Relaxed structures: NaLiBe2P2

Films of NaLiBe2P2 with (11-20) faces were cut to different thicknesses. Each has the bulk's composition, and bare surfaces. Indices refer to the conventional cell of the ordered crystal (P-3m1). The in-plane lattice was held at the bulk's, and all atoms relaxed.

NaLiBe2P2 (P-3m1), relaxed in MS1 (VASP):
{"group": "P-3m1", "cell": {"a": 3.642, "c": 8.056}, "sites": [["Be", "2d", "1/3", "2/3", 0.2809], ["Li", "1b", 0, 0, 0.5], ["Na", "1a", 0, 0, 0], ["P", "2d", "1/3", "2/3", 0.7273]]}

The (11-20) surface of NaLiBe2P2 (P-3m1), 3.6 Å film, relaxed in PBEsol (our DFT code):
12
Lattice="7.9095 0 0 0 6.3076 0 0 0 14.822" pbc="T T F"
Li 3.955 3.154 5.746
P 2.48 1.046 6.499
P 5.43 5.261 6.499
Be 4.597 0.859 6.836
Be 3.312 5.449 6.836
Na 0 3.154 7.088
Na 0 0 7.734
Be 3.312 2.295 7.986
Be 4.597 4.013 7.986
P 5.43 2.108 8.323
P 2.48 4.2 8.323
Li 3.955 0 9.076

The (11-20) surface of NaLiBe2P2 (P-3m1), 3.6 Å film, relaxed in MS1 (VASP):
12
Lattice="8.0548 0 0 0 6.308 0 0 0 14.822" pbc="T T F"
Li 4.027 3.154 5.621
P 2.565 1.082 6.46
P 5.49 5.226 6.46
Be 4.698 0.842 6.848
Be 3.356 5.466 6.848
Na 0 3.154 6.979
Na 0 0 7.843
Be 3.356 2.312 7.974
Be 4.698 3.996 7.974
P 5.49 2.072 8.362
P 2.565 4.236 8.362
Li 4.027 0 9.201

The (11-20) surface of NaLiBe2P2 (P-3m1), 5.5 Å film, relaxed in PBEsol (our DFT code):
18
Lattice="7.9095 0 0 0 6.3076 0 0 0 16.6441" pbc="T T F"
P 2.615 1.129 6.375
P 5.295 5.179 6.375
Na 0 3.154 6.535
Li 3.955 3.154 6.524
Be 4.749 0.878 6.596
Be 3.16 5.429 6.596
Na 0 0 8.322
Li 3.955 0 8.322
Be 2.588 2.082 8.322
P 5.631 2.062 8.322
P 2.279 4.246 8.322
Be 5.322 4.226 8.322
Be 4.749 0.878 10.048
Be 3.16 5.429 10.048
Na 0 3.154 10.109
Li 3.955 3.154 10.12
P 2.615 1.129 10.269
P 5.295 5.179 10.269

The (11-20) surface of NaLiBe2P2 (P-3m1), 5.5 Å film, relaxed in r2SCAN (our DFT code):
18
Lattice="8.0667 0 0 0 6.322 0 0 0 16.6441" pbc="T T F"
P 2.701 1.136 6.38
P 5.366 5.186 6.38
Na 0 3.161 6.502
Be 4.854 0.878 6.601
Li 4.033 3.161 6.595
Be 3.213 5.444 6.601
Na 0 0 8.322
Li 4.033 0 8.322
Be 2.553 2.084 8.322
P 5.786 2.069 8.322
Be 5.513 4.238 8.322
P 2.28 4.253 8.322
Be 4.854 0.878 10.043
Li 4.033 3.161 10.049
Be 3.213 5.444 10.043
Na 0 3.161 10.142
P 2.701 1.136 10.264
P 5.366 5.186 10.264

The (11-20) surface of NaLiBe2P2 (P-3m1), 5.5 Å film, relaxed in MS1 (VASP):
18
Lattice="8.0548 0 0 0 6.308 0 0 0 16.6441" pbc="T T F"
P 2.707 1.131 6.38
Na 0 3.154 6.426
P 5.348 5.177 6.38
Be 4.865 0.89 6.617
Li 4.027 3.154 6.641
Be 3.19 5.418 6.617
Na 0 0 8.322
Li 4.027 0 8.322
Be 2.534 2.068 8.322
P 5.788 2.069 8.322
P 2.267 4.239 8.322
Be 5.52 4.24 8.322
Be 4.865 0.89 10.027
Li 4.027 3.154 10.003
Be 3.19 5.418 10.027
Na 0 3.154 10.218
P 2.707 1.131 10.264
P 5.348 5.177 10.264

The (11-20) surface of NaLiBe2P2 (P-3m1), 7.3 Å film, relaxed in PBEsol (our DFT code):
24
Lattice="7.9095 0 0 0 6.3076 0 0 0 18.4661" pbc="T T F"
Na 0 3.154 6.403
P 2.599 1.109 6.473
P 5.311 5.199 6.473
Li 3.955 3.154 6.694
Be 4.724 0.855 6.799
Be 3.185 5.452 6.799
Na 0 0 8.061
P 5.784 2.097 8.241
P 2.125 4.211 8.241
Be 2.227 2.069 8.324
Be 5.682 4.239 8.324
Li 3.955 0 8.833
Li 3.955 3.154 9.633
Be 5.682 1.085 10.142
Be 2.227 5.223 10.142
P 2.125 1.057 10.225
P 5.784 5.251 10.225
Na 0 3.154 10.405
Be 3.185 2.299 11.667
Be 4.724 4.009 11.667
Li 3.955 0 11.772
P 5.311 2.045 11.993
P 2.599 4.263 11.993
Na 0 0 12.063

The (11-20) surface of NaLiBe2P2 (P-3m1), 7.3 Å film, relaxed in r2SCAN (our DFT code):
24
Lattice="8.0667 0 0 0 6.322 0 0 0 18.4661" pbc="T T F"
Na 0 3.161 6.388
P 2.683 1.117 6.483
P 5.384 5.206 6.483
Li 4.033 3.161 6.681
Be 4.819 0.852 6.807
Be 3.248 5.47 6.807
Na 0 0 8.073
P 5.914 2.1 8.237
P 2.153 4.222 8.237
Be 2.26 2.077 8.323
Be 5.807 4.245 8.323
Li 4.033 0 8.856
Li 4.033 3.161 9.61
Be 5.807 1.084 10.144
Be 2.26 5.238 10.144
P 2.153 1.061 10.229
P 5.914 5.261 10.229
Na 0 3.161 10.393
Be 3.248 2.309 11.659
Be 4.819 4.013 11.659
Li 4.033 0 11.785
P 5.384 2.044 11.983
P 2.683 4.278 11.983
Na 0 0 12.078

The (11-20) surface of NaLiBe2P2 (P-3m1), 9.1 Å film, relaxed in PBEsol (our DFT code):
30
Lattice="7.9095 0 0 0 6.3076 0 0 0 20.2882" pbc="T T F"
Na 0 3.154 6.429
P 2.618 1.123 6.456
P 5.292 5.184 6.456
Li 3.955 3.154 6.674
Be 4.723 0.844 6.808
Be 3.186 5.463 6.808
Na 0 0 7.985
Be 2.315 2.087 8.317
P 5.744 2.092 8.278
P 2.166 4.216 8.278
Be 5.595 4.22 8.317
Li 3.955 0 8.853
P 2.043 1.054 10.144
Be 5.874 1.067 10.144
Na 0 3.154 10.144
Li 3.955 3.154 10.144
Be 2.036 5.241 10.144
P 5.866 5.254 10.144
Li 3.955 0 11.435
Be 2.315 2.087 11.972
P 5.744 2.092 12.011
P 2.166 4.216 12.011
Be 5.595 4.22 11.972
Na 0 0 12.303
Be 4.723 0.844 13.48
Be 3.186 5.463 13.48
Li 3.955 3.154 13.615
P 2.618 1.123 13.833
P 5.292 5.184 13.833
Na 0 3.154 13.859

The (11-20) surface of NaLiBe2P2 (P-3m1), 9.1 Å film, relaxed in r2SCAN (our DFT code):
30
Lattice="8.0667 0 0 0 6.322 0 0 0 20.2882" pbc="T T F"
Na 0 3.161 6.399
P 2.705 1.133 6.466
P 5.362 5.189 6.466
Li 4.033 3.161 6.703
Be 4.822 0.843 6.808
Be 3.244 5.479 6.808
Na 0 0 7.996
Be 2.326 2.098 8.312
P 5.889 2.093 8.268
P 2.178 4.229 8.268
Be 5.741 4.224 8.312
Li 4.033 0 8.856
P 2.083 1.058 10.144
Be 6 1.069 10.144
Na 0 3.161 10.144
Li 4.033 3.161 10.144
Be 2.067 5.253 10.144
P 5.984 5.264 10.144
Li 4.033 0 11.433
Be 2.326 2.098 11.977
P 5.889 2.093 12.02
P 2.178 4.229 12.02
Be 5.741 4.224 11.977
Na 0 0 12.292
Be 4.822 0.843 13.48
Be 3.244 5.479 13.48
Li 4.033 3.161 13.586
P 2.705 1.133 13.822
P 5.362 5.189 13.822
Na 0 3.161 13.889
